Relaxed structures from a DFT study of Zn on C's site in SiC (F-43m)

They can include metastable forms and reference structures, such as a clean host or a free molecule. Learned potentials proposed many of the starting structures, and made any amorphous part.

A periodic cell (C71Si72Zn, charge +4), relaxed in r2SCAN:
144
Lattice="-8.7134 -6.535 6.535 -8.7134 -6.535 -6.535 8.7134 -6.535 6.535" pbc="T T T"
Si -6.407 -6.663 -4.228
C -7.65 -7.611 -3.28
C -5.458 -5.42 -3.28
Si -10.884 -8.708 -2.185
Si -6.529 -8.731 -2.161
Si -4.344 -6.547 -2.164
Si -8.715 -6.536 -2.144
C -9.802 -11.978 -1.089
C -11.975 -9.797 -1.096
C -7.631 -9.8 -1.092
C -3.278 -9.792 -1.1
C -9.804 -7.624 -1.088
C -5.453 -7.619 -1.094
C -3.274 -5.441 -1.095
Si -8.714 -13.059 0.006
Si -10.882 -10.888 -0.004
Si -6.538 -10.891 -0.002
Si -2.274 -10.889 -0.003
Si -8.715 -8.715 0.001
Si -4.371 -8.71 0
Si -6.54 -6.537 0.006
Si -2.184 -6.524 -0.003
Si -4.366 -4.363 -0.001
Si -2.226 -2.229 -0.02
Zn 0.349 -11.24 0.348
C -9.802 -14.154 1.089
C -11.977 -11.978 1.086
C -7.623 -11.979 1.087
C -3.283 -11.984 1.092
C -9.802 -9.803 1.086
C -5.448 -9.8 1.085
C -1.086 -9.806 1.081
C -7.626 -7.627 1.085
C -3.266 -7.626 1.079
C 1.094 -7.608 1.093
C -5.446 -5.451 1.085
C -1.09 -5.445 1.082
C -3.281 -3.282 1.093
C 1.086 -3.272 1.086
C -1.126 -1.129 1.109
Si -10.884 -13.068 2.176
Si -6.534 -13.063 2.171
Si -2.211 -13.07 2.178
Si -13.036 -10.89 2.178
Si -8.714 -10.898 2.167
Si -4.376 -10.886 2.182
Si -10.89 -8.721 2.168
Si -6.537 -8.714 2.17
Si -2.218 -8.672 2.216
Si 2.18 -8.68 2.18
Si -8.716 -6.541 2.159
Si -4.359 -6.533 2.174
Si -0.003 -6.516 2.183
Si -2.171 -4.358 2.171
Si 2.173 -4.363 2.18
Si -0.002 -2.212 2.179
Si -0.188 -10.703 2.489
C -11.986 -14.154 3.262
C -7.629 -14.159 3.267
C -3.27 -14.158 3.266
C -9.802 -11.981 3.262
C -5.448 -11.98 3.266
C -1.126 -12.001 3.308
C -11.979 -9.801 3.268
C -7.618 -9.816 3.251
C -3.274 -9.801 3.27
C 1.11 -9.765 3.308
C -9.801 -7.626 3.262
C -5.445 -7.625 3.262
C -1.087 -7.619 3.27
C 3.268 -7.62 3.267
C -3.254 -5.453 3.252
C 1.087 -5.443 3.269
C -1.09 -3.269 3.267
C 3.26 -3.264 3.262
Si -10.897 -15.242 4.35
Si -6.498 -15.207 4.314
Si -8.712 -13.056 4.348
Si -4.358 -13.06 4.349
Si -10.892 -10.9 4.347
Si -8.727 -8.764 4.305
Si 4.348 -8.719 4.35
Si -6.533 -6.538 4.322
Si -4.306 -4.339 4.307
Si -6.535 -10.895 4.352
Si -2.227 -10.872 4.407
Si 2.179 -10.889 4.39
Si -4.365 -8.707 4.362
Si -0.014 -8.663 4.408
Si -2.177 -6.526 4.363
Si 2.176 -6.528 4.357
Si -0.002 -4.358 4.358
Si 4.343 -4.358 4.353
C -9.799 -18.508 5.448
C -7.631 -16.341 5.449
C -5.444 -14.154 5.446
C -9.811 -14.149 5.434
C -7.623 -11.98 5.442
C 1.087 -11.978 5.45
C -9.806 -9.809 5.439
C -5.445 -9.805 5.444
C 3.269 -9.801 5.448
C -7.602 -7.665 5.408
C -3.265 -7.624 5.444
C 5.44 -7.627 5.444
C -5.404 -5.467 5.408
C 3.264 -5.442 5.443
C -3.281 -11.985 5.459
C -1.093 -9.797 5.452
C 1.096 -7.608 5.459
Si -6.223 -17.239 6.346
Si -8.902 -6.847 6.345
Si -8.715 -15.152 6.532
Si -4.306 -15.199 6.516
Si -6.529 -13.051 6.531
Si -2.171 -13.062 6.536
Si -8.714 -10.899 6.528
Si -4.366 -10.891 6.541
Si -0.001 -10.886 6.542
Si -6.534 -8.748 6.532
Si -2.179 -8.704 6.543
Si 2.179 -8.71 6.538
Si -4.323 -6.536 6.533
Si 4.337 -6.539 6.528
C -5.404 -16.301 7.644
C -3.254 -14.144 7.631
C -5.446 -11.978 7.629
C -1.09 -11.974 7.623
C -3.275 -9.797 7.619
C 1.09 -9.799 7.622
C -5.459 -7.612 7.598
C 3.265 -7.623 7.622
Si -4.359 -13.067 8.712
Si -2.184 -10.889 8.702
Si 2.184 -10.889 8.694
Si -4.344 -8.728 8.725
Si 0.002 -8.706 8.699
Si 4.356 -8.706 8.703
C -3.267 -11.971 9.804
C 1.094 -11.985 9.786
C -1.098 -9.792 9.792
C 3.27 -9.803 9.796
Si -0.001 -10.889 10.795
Si -2.218 -13.108 10.85

A periodic cell (C35Si36Zn, charge +4), relaxed in r2SCAN:
72
Lattice="0 -4.3567 8.7134 8.7134 0 4.3567 -4.3567 8.7134 0" pbc="T T T"
C -1.137 3.322 1.072
Zn 0.894 1.002 1.273
Si -2.255 4.425 2.197
Si 0.024 6.505 2.185
Si 2.46 -0.236 2.428
Si -0.306 2.533 2.465
C 1.063 -1.071 3.272
C -1.106 1.106 3.268
C 3.283 1.124 3.294
C 1.095 3.317 3.299
C -1.108 5.465 3.275
C 3.25 5.452 3.259
C 1.074 7.634 3.266
Si 2.135 6.508 4.333
Si -0.009 0.032 4.391
Si 4.385 0.004 4.399
Si 2.167 2.198 4.391
Si 6.49 2.2 4.355
Si -0.031 4.413 4.413
Si 4.337 4.363 4.35
Si -2.178 6.526 4.404
C 1.069 1.118 5.45
C 3.256 3.287 5.446
C -3.294 5.462 5.449
C 5.414 5.475 5.432
C 3.257 -1.07 5.455
C 5.436 1.12 5.455
C -1.11 3.289 5.455
C 1.091 5.469 5.459
C 3.247 7.644 5.45
Si -0.023 -2.154 6.508
Si 4.371 -2.144 6.529
Si 2.175 0.049 6.52
Si 6.494 0.03 6.529
Si -0.017 2.203 6.547
Si 4.335 2.204 6.538
Si -2.202 4.38 6.521
Si 2.176 4.369 6.543
Si 4.339 6.532 6.53
C 1.051 -1.065 7.615
C 5.439 -1.065 7.622
C -1.107 1.108 7.62
C 3.253 1.108 7.623
C -3.275 3.257 7.59
C 1.075 3.288 7.62
C 5.421 3.293 7.629
C -1.1 5.451 7.618
C 3.254 5.471 7.62
Si 2.321 -1.997 8.548
Si 6.529 -2.154 8.706
Si -0.016 0.044 8.707
Si 4.357 0.033 8.691
Si -2.198 2.169 8.707
Si 2.161 2.196 8.7
Si 0.009 4.374 8.704
Si 4.326 4.382 8.712
Si 6.473 2.227 8.757
C 5.425 -3.241 9.784
C 3.26 -1.07 9.819
C 7.61 -1.064 9.793
C 1.082 1.096 9.792
C 5.43 1.092 9.806
C -1.076 3.254 9.781
C 3.245 3.281 9.794
Si 4.315 2.15 10.841
Si 2.121 4.358 10.839
Si 4.37 -2.159 10.886
Si 2.162 0.029 10.879
Si 6.526 0.012 10.895
C 7.576 -3.231 11.949
C 5.432 -1.071 11.977
Si 4.092 4.128 12.776

A periodic cell (C35Si36Zn, charge +4), relaxed in HSE06:
72
Lattice="0 -4.3567 8.7134 8.7134 0 4.3567 -4.3567 8.7134 0" pbc="T T T"
C -1.136 3.301 1.062
Zn 1.845 1.841 1.845
Si -2.232 4.393 2.188
Si 0.037 6.494 2.182
Si 2.361 -0.324 2.362
Si -0.326 2.367 2.364
C 1.059 -1.137 3.298
C -1.141 1.067 3.296
C 3.257 1.087 3.253
C 1.094 3.258 3.251
C -1.092 5.44 3.265
C 3.274 5.447 3.27
C 1.092 7.619 3.262
Si 2.175 6.522 4.344
Si -0.01 -0.003 4.374
Si 4.384 -0.029 4.376
Si 2.178 2.183 4.436
Si 6.51 2.175 4.353
Si -0.031 4.372 4.381
Si 4.354 4.35 4.355
Si -2.179 6.49 4.398
C 3.266 -1.094 5.438
C 1.07 1.096 5.438
C 5.434 1.092 5.439
C -1.099 3.257 5.444
C 3.273 3.269 5.448
C 1.113 5.435 5.424
C 5.426 5.453 5.436
C -3.279 5.426 5.454
C 3.273 7.638 5.462
Si -0.012 -2.182 6.503
Si 2.186 0.038 6.495
Si 6.505 -0.001 6.528
Si -0.012 2.18 6.545
Si 4.356 2.183 6.537
Si -2.187 4.345 6.517
Si 2.182 4.351 6.539
Si 0.045 6.537 6.491
Si 4.34 6.508 6.533
C 1.061 -1.061 7.575
C 5.442 -1.099 7.615
C -1.095 1.082 7.618
C 3.263 1.087 7.616
C -3.251 3.274 7.639
C 1.086 3.264 7.616
C 5.438 3.267 7.627
C -1.055 5.418 7.578
C 3.26 5.44 7.618
Si 2.364 -1.995 8.387
Si 6.545 -2.181 8.699
Si -0.004 0.017 8.704
Si 4.377 0.023 8.677
Si -2.183 2.146 8.707
Si 2.181 2.187 8.699
Si 0.028 4.349 8.708
Si 4.342 4.353 8.709
Si 6.482 2.188 8.755
C 5.462 -3.275 9.792
C 3.259 -1.108 9.802
C 7.615 -1.092 9.794
C 1.096 1.082 9.783
C 5.426 1.078 9.826
C -1.058 3.22 9.774
C 3.267 3.261 9.801
Si 4.447 -2.185 10.884
Si 6.539 -0.007 10.891
Si 2.185 0.077 10.883
Si 4.342 2.17 10.879
Si 2.178 4.339 10.874
C 7.631 -3.25 11.99
C 5.446 -1.088 11.981
Si 4.233 4.234 12.946

A periodic cell (C35Si36Zn, charge +3, net moment 1 μB), relaxed in HSE06:
72
Lattice="0 -4.3567 8.7134 8.7134 0 4.3567 -4.3567 8.7134 0" pbc="T T T"
Zn 1.085 1.248 1.088
C -1.121 3.3 1.089
Si -2.22 4.395 2.196
Si 0.037 6.499 2.185
Si 2.409 -0.23 2.4
Si -0.278 2.388 2.453
C 1.074 -1.097 3.285
C -1.16 1.077 3.346
C 3.284 1.107 3.275
C 1.1 3.292 3.293
C 3.267 5.439 3.265
C -1.09 5.451 3.275
C 1.095 7.623 3.266
Si 2.161 6.497 4.338
Si -0.007 0.011 4.391
Si 4.396 -0.004 4.386
Si 2.179 2.188 4.378
Si 6.516 2.187 4.369
Si 4.356 4.349 4.356
Si -0.008 4.381 4.392
Si -2.167 6.511 4.397
C 3.281 -1.084 5.444
C 1.085 1.106 5.44
C 3.275 3.267 5.445
C 1.122 5.443 5.436
C 5.43 5.457 5.442
C 5.453 1.1 5.458
C -1.091 3.269 5.454
C -3.27 5.439 5.455
C 3.249 7.615 5.462
Si 0.008 -2.175 6.519
Si 2.197 0.044 6.504
Si 6.518 0.013 6.549
Si 0.001 2.184 6.546
Si 4.358 2.192 6.54
Si -2.171 4.361 6.521
Si 2.195 4.351 6.539
Si 0.062 6.546 6.494
Si 4.352 6.52 6.538
C 1.09 -1.066 7.598
C 5.453 -1.086 7.623
C -1.084 1.086 7.63
C 3.279 1.093 7.622
C -3.252 3.254 7.615
C 1.1 3.263 7.622
C 5.442 3.275 7.636
C -1.011 5.429 7.553
C 3.27 5.45 7.627
Si 2.463 -1.971 8.442
Si 6.547 -2.171 8.71
Si 0.009 0.015 8.72
Si 4.392 0.032 8.701
Si -2.178 2.152 8.718
Si 2.186 2.179 8.704
Si 0.035 4.357 8.699
Si 4.348 4.361 8.715
Si 6.487 2.196 8.771
C 5.449 -3.26 9.791
C 3.305 -1.068 9.811
C 7.627 -1.091 9.81
C 1.105 1.081 9.797
C 5.44 1.086 9.836
C -1.065 3.25 9.785
C 3.267 3.266 9.805
Si 4.389 -2.175 10.885
Si 2.18 0.004 10.883
Si 6.542 -0.006 10.906
Si 4.335 2.144 10.866
Si 2.153 4.347 10.855
C 7.614 -3.25 11.975
C 5.45 -1.092 11.986
Si 4.133 4.126 12.85

A periodic cell (C35Si36Zn, charge +2, net moment 2 μB), relaxed in HSE06:
72
Lattice="0 -4.3567 8.7134 8.7134 0 4.3567 -4.3567 8.7134 0" pbc="T T T"
C -1.146 3.333 1.08
Zn 1.199 1.173 1.19
Si -2.219 4.407 2.196
Si 0.05 6.492 2.189
Si 2.396 -0.243 2.397
Si -0.258 2.379 2.373
C 1.086 -1.142 3.335
C -1.142 1.091 3.333
C 3.316 1.092 3.308
C 1.103 3.286 3.278
C -1.082 5.447 3.283
C 3.271 5.444 3.268
C 1.106 7.622 3.274
Si 2.175 6.51 4.348
Si 0.004 0.011 4.381
Si 4.404 -0.001 4.393
Si 2.188 2.185 4.364
Si 6.514 2.198 4.365
Si 0 4.374 4.385
Si 4.357 4.359 4.36
Si -2.165 6.502 4.412
C 1.091 1.118 5.43
C 3.276 3.272 5.446
C 1.124 5.447 5.44
C 5.426 5.468 5.45
C 3.287 -1.084 5.453
C 5.465 1.104 5.467
C -1.088 3.274 5.457
C -3.268 5.431 5.473
C 3.262 7.633 5.47
Si 0.005 -2.163 6.517
Si 2.195 0.054 6.495
Si 0.003 2.187 6.541
Si 4.364 2.196 6.542
Si -2.17 4.361 6.535
Si 2.195 4.354 6.541
Si 0.055 6.547 6.508
Si 6.527 0.02 6.556
Si 4.359 6.532 6.554
C 5.456 -1.082 7.627
C 1.084 -1.027 7.561
C -1.089 1.096 7.625
C 3.28 1.099 7.622
C -3.253 3.268 7.636
C 1.098 3.267 7.624
C 5.444 3.283 7.638
C -1.026 5.438 7.569
C 3.268 5.451 7.631
Si 2.38 -1.977 8.454
Si 6.543 -2.169 8.713
Si 0.006 0.022 8.711
Si 4.384 0.028 8.705
Si -2.17 2.163 8.731
Si 2.187 2.181 8.709
Si 0.023 4.353 8.711
Si 4.352 4.364 8.723
Si 6.499 2.2 8.763
C 5.445 -3.262 9.793
C 3.3 -1.075 9.806
C 7.622 -1.082 9.805
C 1.117 1.071 9.798
C 5.438 1.097 9.833
C -1.025 3.209 9.801
C 3.267 3.27 9.81
Si 4.377 -2.183 10.89
Si 2.188 0 10.881
Si 6.539 0.002 10.903
Si 4.341 2.159 10.88
Si 2.155 4.355 10.864
C 7.603 -3.238 11.965
C 5.442 -1.084 11.981
Si 4.163 4.197 12.888

A periodic cell (C35Si36Zn, charge +1, net moment 3 μB), relaxed in HSE06:
72
Lattice="0 -4.3567 8.7134 8.7134 0 4.3567 -4.3567 8.7134 0" pbc="T T T"
Zn 1.091 1.08 1.091
C -1.135 3.316 1.083
Si -2.214 4.389 2.187
Si 0.031 6.49 2.18
Si 2.368 -0.194 2.369
Si -0.182 2.368 2.362
C 1.083 -1.14 3.32
C -1.126 1.087 3.315
C 3.32 1.09 3.313
C 1.101 3.314 3.309
C -1.09 5.439 3.278
C 3.266 5.434 3.263
C 1.092 7.608 3.265
Si 2.158 6.494 4.35
Si 0.002 0.002 4.371
Si 4.399 -0.007 4.388
Si 2.186 2.185 4.361
Si 6.526 2.179 4.358
Si -0.006 4.374 4.393
Si 4.355 4.353 4.355
Si -2.174 6.499 4.398
C 3.279 -1.092 5.448
C 1.09 1.108 5.428
C 3.275 3.267 5.447
C 5.426 5.458 5.446
C 5.466 1.093 5.464
C -1.093 3.266 5.453
C -3.273 5.423 5.466
C 1.097 5.438 5.45
C 3.221 7.579 5.452
Si -0.004 -2.183 6.524
Si 2.188 0.035 6.498
Si 6.538 0.004 6.542
Si -0.002 2.179 6.535
Si 4.363 2.185 6.537
Si -2.185 4.345 6.537
Si 2.185 4.35 6.539
Si 0.037 6.538 6.515
Si 4.348 6.527 6.54
C 5.454 -1.089 7.621
C 1.083 -1.044 7.57
C -1.089 1.086 7.621
C 3.276 1.089 7.615
C -3.269 3.212 7.584
C 1.09 3.259 7.62
C 5.443 3.272 7.632
C -1.051 5.436 7.579
C 3.265 5.441 7.629
Si 2.361 -1.993 8.525
Si 6.536 -2.179 8.71
Si 0.002 0.009 8.708
Si 4.391 0.023 8.7
Si -2.183 2.16 8.714
Si 2.18 2.17 8.703
Si 6.51 2.187 8.747
Si 0.004 4.348 8.703
Si 4.347 4.351 8.719
C 5.429 -3.271 9.781
C 3.32 -1.053 9.805
C 7.622 -1.093 9.801
C 1.109 1.064 9.795
C 5.448 1.083 9.806
C -1.043 3.211 9.795
C 3.258 3.255 9.798
Si 4.373 -2.183 10.888
Si 2.188 -0.004 10.886
Si 6.537 -0.005 10.894
Si 4.344 2.14 10.863
Si 2.143 4.345 10.854
C 7.572 -3.266 11.932
C 5.447 -1.091 11.981
Si 4.168 4.169 12.884

A periodic cell (C35Si36Zn, net moment 2 μB), relaxed in HSE06:
72
Lattice="0 -4.3567 8.7134 8.7134 0 4.3567 -4.3567 8.7134 0" pbc="T T T"
Zn 1.087 1.148 1.099
C -1.161 3.338 1.088
Si -2.219 4.397 2.186
Si 0.032 6.492 2.177
Si 2.364 -0.162 2.32
Si -0.212 2.322 2.348
C 1.086 -1.121 3.305
C 3.322 1.095 3.308
C 1.089 3.311 3.307
C -1.093 5.447 3.277
C 3.261 5.439 3.263
C 1.091 7.614 3.264
C -1.169 1.088 3.355
Si 2.162 6.502 4.348
Si -0.006 0.011 4.365
Si 4.395 0 4.383
Si 2.179 2.189 4.351
Si 6.527 2.191 4.362
Si -0.006 4.371 4.383
Si 4.354 4.362 4.353
Si -2.175 6.516 4.389
C 3.281 -1.086 5.444
C 1.091 1.107 5.427
C 3.275 3.27 5.443
C 1.104 5.443 5.437
C 5.418 5.472 5.447
C 5.466 1.097 5.465
C -1.095 3.27 5.454
C -3.272 5.432 5.464
C 3.21 7.584 5.455
Si 0 -2.177 6.534
Si 2.187 0.029 6.507
Si -0.001 2.182 6.532
Si 4.362 2.19 6.537
Si -2.178 4.353 6.541
Si 2.185 4.356 6.532
Si 0.043 6.537 6.505
Si 4.343 6.542 6.538
Si 6.536 0.008 6.554
C -1.012 5.432 7.541
C 1.093 -1.051 7.576
C 5.449 -1.086 7.622
C -1.086 1.088 7.62
C 3.279 1.093 7.615
C -3.275 3.229 7.597
C 1.099 3.258 7.616
C 5.436 3.28 7.635
C 3.263 5.449 7.629
Si 2.387 -2.047 8.539
Si 6.533 -2.173 8.71
Si 0.003 -0.002 8.714
Si 4.388 0.027 8.707
Si -2.182 2.169 8.713
Si 2.183 2.169 8.704
Si 0.007 4.348 8.692
Si 4.346 4.359 8.72
Si 6.5 2.191 8.757
C 5.427 -3.269 9.78
C 7.622 -1.091 9.804
C 3.337 -1.041 9.803
C 1.112 1.063 9.796
C 5.437 1.096 9.819
C -1.03 3.205 9.79
C 3.257 3.262 9.801
Si 4.37 -2.174 10.885
Si 2.186 -0.017 10.884
Si 6.535 0.003 10.893
Si 4.341 2.153 10.877
Si 2.144 4.353 10.859
C 7.57 -3.26 11.936
C 5.446 -1.085 11.981
Si 4.178 4.207 12.928

A periodic cell (C35Si36Zn, charge -1, net moment 1 μB), relaxed in HSE06:
72
Lattice="0 -4.3567 8.7134 8.7134 0 4.3567 -4.3567 8.7134 0" pbc="T T T"
Zn 1.118 1.093 1.113
C -1.152 3.333 1.087
Si -2.209 4.393 2.185
Si 0.028 6.496 2.18
Si -0.177 2.295 2.327
Si 2.347 -0.125 2.354
C 1.093 -1.149 3.342
C 1.094 3.312 3.305
C -1.089 5.441 3.281
C 3.262 5.437 3.261
C 1.097 7.612 3.266
C -1.158 1.088 3.354
C 3.361 1.094 3.354
Si 2.191 2.189 4.347
Si 0.001 0.005 4.361
Si 4.409 0 4.396
Si 6.53 2.191 4.357
Si 0 4.366 4.38
Si 4.354 4.366 4.356
Si -2.174 6.506 4.398
Si 2.175 6.511 4.35
C 3.286 -1.09 5.448
C 1.095 1.116 5.42
C 3.277 3.274 5.45
C 1.106 5.445 5.436
C 3.225 7.597 5.445
C 5.483 1.096 5.476
C -1.095 3.268 5.451
C -3.273 5.422 5.475
C 5.42 5.472 5.452
Si -0.01 -2.173 6.528
Si 2.186 0.033 6.496
Si -0.001 2.182 6.529
Si 4.368 2.188 6.538
Si -2.182 4.345 6.545
Si 2.184 4.36 6.535
Si 0.039 6.532 6.51
Si 4.351 6.557 6.543
Si 6.552 0.008 6.554
C 1.085 -1.028 7.548
C -1.021 5.432 7.538
C 5.45 -1.086 7.618
C -1.092 1.095 7.621
C 3.277 1.093 7.612
C -3.281 3.225 7.591
C 1.093 3.261 7.617
C 5.438 3.28 7.636
C 3.262 5.453 7.63
Si 2.322 -2.066 8.524
Si 6.526 -2.171 8.711
Si 0.002 0 8.708
Si 4.377 0.014 8.705
Si -2.185 2.184 8.723
Si 2.18 2.169 8.702
Si -0.016 4.348 8.698
Si 4.346 4.361 8.721
Si 6.505 2.185 8.751
C 5.412 -3.269 9.772
C 3.316 -1.058 9.792
C 7.614 -1.084 9.801
C 1.113 1.062 9.796
C 5.429 1.093 9.812
C -1.029 3.202 9.807
C 3.252 3.262 9.796
Si 2.132 4.356 10.849
Si 4.355 -2.181 10.888
Si 2.187 -0.021 10.879
Si 6.529 0.007 10.893
Si 4.341 2.156 10.879
C 7.537 -3.254 11.898
C 5.44 -1.08 11.98
Si 4.192 4.276 12.912

A periodic cell (C35Si36Zn, charge -2), relaxed in HSE06:
72
Lattice="0 -4.3567 8.7134 8.7134 0 4.3567 -4.3567 8.7134 0" pbc="T T T"
Zn 1.093 1.087 1.091
C -1.157 3.347 1.086
Si -2.208 4.394 2.182
Si 0.025 6.495 2.179
Si 2.307 -0.138 2.315
Si -0.117 2.329 2.305
C 1.087 -1.162 3.348
C -1.137 1.1 3.332
C 3.343 1.087 3.337
C 1.098 3.351 3.331
C -1.093 5.443 3.283
C 3.264 5.439 3.264
C 1.093 7.608 3.264
Si 2.187 2.195 4.336
Si 0.003 0.007 4.352
Si 4.398 0.001 4.385
Si 6.546 2.185 4.358
Si -0.005 4.377 4.392
Si 4.357 4.367 4.356
Si -2.178 6.506 4.401
Si 2.164 6.503 4.356
C 3.283 -1.086 5.449
C 1.095 1.121 5.413
C 3.277 3.275 5.449
C 3.199 7.563 5.446
C 5.482 1.094 5.47
C -1.095 3.273 5.454
C -3.271 5.417 5.481
C 1.086 5.447 5.452
C 5.417 5.475 5.455
Si -0.005 -2.179 6.54
Si 2.182 0.036 6.494
Si 6.564 0.008 6.546
Si -0.005 2.183 6.526
Si 4.371 2.189 6.535
Si 2.177 4.361 6.535
Si 0.025 6.535 6.527
Si 4.34 6.555 6.544
Si -2.186 4.343 6.563
C 1.085 -1.013 7.542
C 5.455 -1.083 7.619
C -1.09 1.092 7.616
C 3.278 1.098 7.607
C -3.28 3.189 7.567
C 1.089 3.261 7.618
C 5.44 3.281 7.635
C -1.04 5.446 7.562
C 3.26 5.443 7.634
Si 2.298 -2.032 8.582
Si 6.526 -2.174 8.711
Si 0.001 -0.001 8.706
Si 4.389 0.024 8.701
Si -2.187 2.181 8.714
Si 2.178 2.167 8.703
Si 6.523 2.184 8.739
Si -0.027 4.35 8.702
Si 4.348 4.357 8.726
C 5.412 -3.273 9.774
C 7.617 -1.089 9.801
C 3.344 -1.024 9.798
C 1.116 1.059 9.799
C 5.445 1.094 9.793
C -1.025 3.188 9.803
C 3.252 3.256 9.794
Si 4.351 -2.18 10.885
Si 2.195 -0.016 10.886
Si 6.532 0.007 10.887
Si 4.347 2.145 10.871
Si 2.14 4.354 10.858
C 7.548 -3.269 11.906
C 5.446 -1.084 11.981
Si 4.224 4.231 12.94

A periodic cell (C35Si36Zn), relaxed in HSE06:
72
Lattice="0 -4.3567 8.7134 8.7134 0 4.3567 -4.3567 8.7134 0" pbc="T T T"
C -1.152 3.317 1.085
Zn 1.161 1.119 1.157
Si -2.212 4.388 2.187
Si 0.035 6.49 2.183
Si -0.245 2.266 2.345
Si 2.385 -0.135 2.388
C 1.1 -1.147 3.34
C 1.091 3.266 3.274
C -1.085 5.432 3.279
C 3.262 5.43 3.259
C 1.105 7.61 3.269
C -1.179 1.069 3.374
C 3.379 1.09 3.371
Si 2.189 6.514 4.343
Si 0.002 -0.003 4.369
Si 4.42 -0.009 4.406
Si 2.196 2.175 4.354
Si 6.513 2.193 4.354
Si 0.003 4.349 4.366
Si 4.353 4.359 4.357
Si -2.169 6.499 4.398
C 3.29 -1.099 5.449
C 1.095 1.106 5.424
C -1.094 3.255 5.446
C 3.277 3.267 5.449
C 1.129 5.437 5.418
C 3.262 7.635 5.447
C 5.486 1.092 5.481
C -3.274 5.42 5.47
C 5.422 5.465 5.45
Si -0.013 -2.17 6.512
Si 2.19 0.027 6.495
Si 0.002 2.175 6.532
Si 4.366 2.181 6.539
Si -2.176 4.34 6.529
Si 2.191 4.353 6.534
Si 0.053 6.523 6.494
Si 4.364 6.554 6.545
Si 6.541 0.004 6.562
C 1.083 -1.045 7.549
C -1 5.41 7.516
C 5.446 -1.097 7.617
C -1.095 1.092 7.624
C 3.276 1.083 7.615
C -3.279 3.263 7.624
C 1.098 3.255 7.616
C 5.435 3.274 7.637
C 3.264 5.455 7.624
Si 2.34 -2.098 8.456
Si 6.527 -2.176 8.709
Si 0.002 -0.003 8.709
Si 4.362 -0.002 8.706
Si -2.181 2.181 8.733
Si 2.183 2.164 8.703
Si -0.004 4.337 8.697
Si 4.345 4.36 8.717
Si 6.487 2.178 8.762
C 5.414 -3.272 9.771
C 3.282 -1.102 9.788
C 7.61 -1.086 9.798
C 1.113 1.057 9.795
C 5.411 1.087 9.832
C -1.026 3.202 9.812
C 3.254 3.263 9.798
Si 2.128 4.352 10.843
Si 4.357 -2.193 10.89
Si 2.179 -0.031 10.872
Si 6.526 0.002 10.897
Si 4.332 2.162 10.889
C 7.531 -3.239 11.893
C 5.433 -1.082 11.977
Si 4.175 4.325 12.893

A periodic cell (C35Si36Zn, charge +2), relaxed in HSE06:
72
Lattice="0 -4.3567 8.7134 8.7134 0 4.3567 -4.3567 8.7134 0" pbc="T T T"
Zn 1.1 1.275 1.125
C -1.169 3.342 1.095
Si -2.232 4.41 2.195
Si 0.049 6.491 2.184
Si 2.441 -0.188 2.329
Si -0.316 2.333 2.391
C 1.093 -1.064 3.254
C 3.311 1.108 3.285
C 1.089 3.264 3.274
C 3.265 5.442 3.27
C -1.089 5.454 3.275
C 1.098 7.621 3.269
C -1.193 1.079 3.379
Si 4.127 8.546 4.211
Si 2.164 6.501 4.343
Si -0.004 0.02 4.381
Si 4.401 0 4.389
Si 2.179 2.178 4.37
Si 6.514 2.203 4.372
Si -0.01 4.363 4.375
Si 4.357 4.36 4.357
Si -2.161 6.531 4.383
C 3.287 -1.082 5.448
C 3.278 3.267 5.44
C 1.125 5.435 5.424
C 5.419 5.478 5.445
C 1.094 1.094 5.451
C 5.459 1.103 5.465
C -1.092 3.27 5.46
C -3.265 5.453 5.452
C 3.22 7.608 5.473
Si 0.013 -2.175 6.535
Si 2.202 0.022 6.53
Si 0.008 2.183 6.545
Si 4.359 2.194 6.543
Si -2.166 4.37 6.53
Si 2.201 4.353 6.533
Si 0.069 6.537 6.49
Si 4.349 6.542 6.536
Si 6.514 0.012 6.566
C -0.976 5.419 7.533
C 1.104 -1.098 7.636
C 5.449 -1.087 7.631
C -1.077 1.089 7.632
C 3.287 1.091 7.629
C -3.264 3.288 7.647
C 1.119 3.257 7.618
C 5.434 3.284 7.641
C 3.273 5.458 7.627
Si 2.5 -2.04 8.503
Si 6.549 -2.168 8.714
Si 0.007 0.004 8.733
Si 4.399 0.039 8.718
Si -2.173 2.165 8.721
Si 2.196 2.174 8.711
Si 0.05 4.346 8.69
Si 4.348 4.368 8.72
Si 6.483 2.201 8.779
C 5.451 -3.261 9.791
C 7.636 -1.088 9.813
C 3.342 -1.048 9.819
C 1.117 1.069 9.802
C -1.02 3.221 9.779
C 3.268 3.273 9.812
C 5.436 1.105 9.853
Si 4.399 -2.166 10.891
Si 2.188 -0.012 10.886
Si 6.547 0.005 10.906
Si 4.335 2.164 10.891
Si 2.155 4.353 10.865
C 7.597 -3.242 11.971
C 5.453 -1.079 11.987
